Relaxed structures: Ir7Rh2

Films of Ir7Rh2 with (11-20) faces were cut to different thicknesses. Each has the bulk's composition, and bare surfaces. Indices refer to the conventional cell of the ordered crystal (P-31m). On the cubic axes of the simpler crystal in which Rh and Ir aren't told apart, (11-20) is of the type {211}. The in-plane lattice was held at the bulk's, and all atoms relaxed.

The (11-20) surface of Ir7Rh2 (P-31m), 4.7 Å film, relaxed in r2SCAN:
18
Lattice="6.642 0 0 0 8.1325 0 0 0 16.9098" pbc="T T F"
Ir 2.18 0 6.773
Ir 2.2 2.699 6.807
Ir 2.2 5.433 6.807
Rh 0.016 1.378 7.256
Ir 0.06 4.066 7.34
Rh 0.016 6.754 7.256
Ir 4.467 0 7.878
Ir 4.519 2.723 7.883
Ir 4.519 5.409 7.883
Ir 2.123 1.343 9.027
Ir 2.175 4.066 9.032
Ir 2.123 6.79 9.027
Ir 6.582 0 9.57
Rh 6.626 2.688 9.654
Rh 6.626 5.445 9.654
Ir 4.442 1.367 10.102
Ir 4.462 4.066 10.137
Ir 4.442 6.765 10.102

The (11-20) surface of Ir7Rh2 (P-31m), 4.7 Å film, relaxed in PBEsol:
18
Lattice="6.6158 0 0 0 8.1 0 0 0 16.9098" pbc="T T F"
Ir 2.162 0 6.765
Ir 2.182 2.689 6.791
Ir 2.182 5.411 6.791
Rh 0.013 1.373 7.274
Ir 0.054 4.05 7.346
Rh 0.013 6.727 7.274
Ir 4.437 0 7.894
Ir 4.484 2.712 7.898
Ir 4.484 5.388 7.898
Ir 2.131 1.338 9.012
Ir 2.178 4.05 9.016
Ir 2.131 6.762 9.012
Ir 6.561 0 9.564
Rh 6.603 2.677 9.636
Rh 6.603 5.423 9.636
Ir 4.434 1.361 10.119
Ir 4.454 4.05 10.145
Ir 4.434 6.739 10.119

The (11-20) surface of Ir7Rh2 (P-31m), 7.0 Å film, relaxed in r2SCAN:
27
Lattice="6.642 0 0 0 8.1325 0 0 0 19.2481" pbc="T T F"
Ir 2.118 0 6.699
Ir 2.119 2.697 6.699
Ir 2.119 5.436 6.699
Rh 6.595 1.363 7.334
Rh 6.595 6.77 7.334
Ir 6.632 4.066 7.36
Ir 4.421 0 8.028
Ir 4.435 2.726 8.001
Ir 4.435 5.406 8.001
Ir 2.22 1.355 8.911
Ir 2.23 4.066 8.905
Ir 2.22 6.778 8.911
Ir 0 0 9.624
Rh 0 2.695 9.624
Rh 0 5.437 9.624
Ir 4.422 1.355 10.337
Ir 4.412 4.066 10.343
Ir 4.422 6.778 10.337
Ir 2.221 0 11.22
Ir 2.207 2.726 11.247
Ir 2.207 5.406 11.247
Rh 0.047 1.363 11.915
Ir 0.01 4.066 11.888
Rh 0.047 6.77 11.915
Ir 4.524 0 12.549
Ir 4.523 2.697 12.549
Ir 4.523 5.436 12.549

The (11-20) surface of Ir7Rh2 (P-31m), 7.0 Å film, relaxed in PBEsol:
27
Lattice="6.6158 0 0 0 8.1 0 0 0 19.2481" pbc="T T F"
Ir 2.114 0 6.701
Ir 2.116 2.689 6.701
Ir 2.116 5.411 6.701
Rh 6.578 1.357 7.342
Rh 6.578 6.743 7.342
Ir 6.607 4.05 7.366
Ir 4.403 0 8.031
Ir 4.416 2.712 8.007
Ir 4.416 5.388 8.007
Ir 2.208 1.349 8.913
Ir 2.217 4.05 8.909
Ir 2.208 6.751 8.913
Ir 0 0 9.624
Rh 0 2.687 9.624
Rh 0 5.414 9.624
Ir 4.408 1.349 10.335
Ir 4.399 4.05 10.339
Ir 4.408 6.751 10.335
Ir 2.213 0 11.217
Ir 2.2 2.712 11.241
Ir 2.2 5.388 11.241
Rh 0.038 1.357 11.906
Ir 0.009 4.05 11.882
Rh 0.038 6.743 11.906
Ir 4.502 0 12.547
Ir 4.5 2.689 12.547
Ir 4.5 5.411 12.547

The (11-20) surface of Ir7Rh2 (P-31m), 9.4 Å film, relaxed in r2SCAN:
36
Lattice="6.642 0 0 0 8.1325 0 0 0 21.5864" pbc="T T F"
Ir 2.143 0 6.648
Ir 2.142 2.704 6.654
Ir 2.142 5.429 6.654
Rh 6.631 1.368 7.335
Rh 6.631 6.764 7.335
Ir 0.006 4.066 7.359
Ir 4.418 0 8.015
Ir 4.439 2.722 7.982
Ir 4.439 5.41 7.982
Ir 2.221 1.351 8.882
Ir 2.229 4.066 8.875
Ir 2.221 6.782 8.882
Ir 6.609 0 9.638
Rh 6.615 2.707 9.662
Rh 6.615 5.426 9.662
Ir 4.417 1.356 10.384
Ir 4.41 4.066 10.397
Ir 4.417 6.777 10.384
Ir 2.232 0 11.189
Ir 2.225 2.71 11.202
Ir 2.225 5.422 11.202
Rh 0.027 1.359 11.925
Ir 0.033 4.066 11.948
Rh 0.027 6.773 11.925
Ir 4.413 0 12.711
Ir 4.421 2.715 12.705
Ir 4.421 5.417 12.705
Ir 2.203 1.344 13.604
Ir 2.224 4.066 13.572
Ir 2.203 6.788 13.604
Ir 6.636 0 14.227
Rh 0.011 2.698 14.252
Rh 0.011 5.434 14.252
Ir 4.5 1.362 14.932
Ir 4.499 4.066 14.938
Ir 4.5 6.77 14.932

The (11-20) surface of Ir7Rh2 (P-31m), 9.4 Å film, relaxed in PBEsol:
36
Lattice="6.6158 0 0 0 8.1 0 0 0 21.5864" pbc="T T F"
Ir 2.132 0 6.663
Ir 2.134 2.693 6.667
Ir 2.134 5.407 6.667
Rh 6.605 1.362 7.35
Rh 6.605 6.738 7.35
Ir 0.005 4.05 7.372
Ir 4.4 0 8.023
Ir 4.418 2.709 7.995
Ir 4.418 5.391 7.995
Ir 2.21 1.346 8.892
Ir 2.218 4.05 8.886
Ir 2.21 6.754 8.892
Ir 6.587 0 9.642
Rh 6.592 2.697 9.662
Rh 6.592 5.403 9.662
Ir 4.401 1.35 10.383
Ir 4.396 4.05 10.394
Ir 4.401 6.75 10.383
Ir 2.22 0 11.193
Ir 2.215 2.7 11.203
Ir 2.215 5.4 11.203
Rh 0.024 1.353 11.924
Ir 0.029 4.05 11.944
Rh 0.024 6.747 11.924
Ir 4.398 0 12.701
Ir 4.405 2.704 12.695
Ir 4.405 5.396 12.695
Ir 2.198 1.341 13.592
Ir 2.216 4.05 13.563
Ir 2.198 6.76 13.592
Ir 6.611 0 14.214
Rh 0.011 2.688 14.237
Rh 0.011 5.412 14.237
Ir 4.482 1.357 14.92
Ir 4.484 4.05 14.924
Ir 4.482 6.743 14.92
